Relaxed structures: MoCu2Al

Films of MoCu2Al with (110) faces were cut to different thicknesses. Each has the bulk's composition, and bare surfaces. The in-plane lattice was held at the bulk's, and all atoms relaxed.

MoCu2Al (P4/mmm), relaxed in PBE (GPAW):
{"group": "P4/mmm", "cell": {"a": 2.784, "c": 6.956}, "sites": [["Al", "1a", 0, 0, 0], ["Cu", "2h", 0.5, 0.5, 0.2306], ["Mo", "1b", 0, 0, 0.5]]}

The (110) surface of MoCu2Al (P4/mmm), 3.9 Å film, relaxed in PBE (GPAW):
8
Lattice="6.9569 0 0 0 3.9375 0 0 0 14.9704" pbc="T T F"
Al 0 1.969 6.215
Cu 1.452 0 6.588
Cu 5.505 0 6.588
Mo 3.478 1.969 6.724
Mo 3.478 0 8.247
Cu 1.452 1.969 8.383
Cu 5.505 1.969 8.383
Al 0 0 8.755

The (110) surface of MoCu2Al (P4/mmm), 5.9 Å film, relaxed in PBE (GPAW):
12
Lattice="6.9569 0 0 0 3.9375 0 0 0 16.9409" pbc="T T F"
Al 0 1.969 6.25
Cu 1.58 0 6.524
Cu 5.377 0 6.524
Mo 3.478 1.969 6.834
Al 0 0 8.47
Mo 3.478 0 8.47
Cu 1.425 1.969 8.47
Cu 5.532 1.969 8.47
Mo 3.478 1.969 10.106
Cu 1.58 0 10.417
Cu 5.377 0 10.417
Al 0 1.969 10.69

The (110) surface of MoCu2Al (P4/mmm), 7.9 Å film, relaxed in PBE (GPAW):
16
Lattice="6.9569 0 0 0 3.9375 0 0 0 18.9113" pbc="T T F"
Al 0 1.969 6.258
Cu 1.543 0 6.494
Cu 5.414 0 6.494
Mo 3.478 1.969 6.704
Mo 3.478 0 8.331
Al 0 0 8.433
Cu 1.57 1.969 8.513
Cu 5.387 1.969 8.513
Cu 1.57 0 10.398
Cu 5.387 0 10.398
Al 0 1.969 10.478
Mo 3.478 1.969 10.581
Mo 3.478 0 12.207
Cu 1.543 1.969 12.417
Cu 5.414 1.969 12.417
Al 0 0 12.654
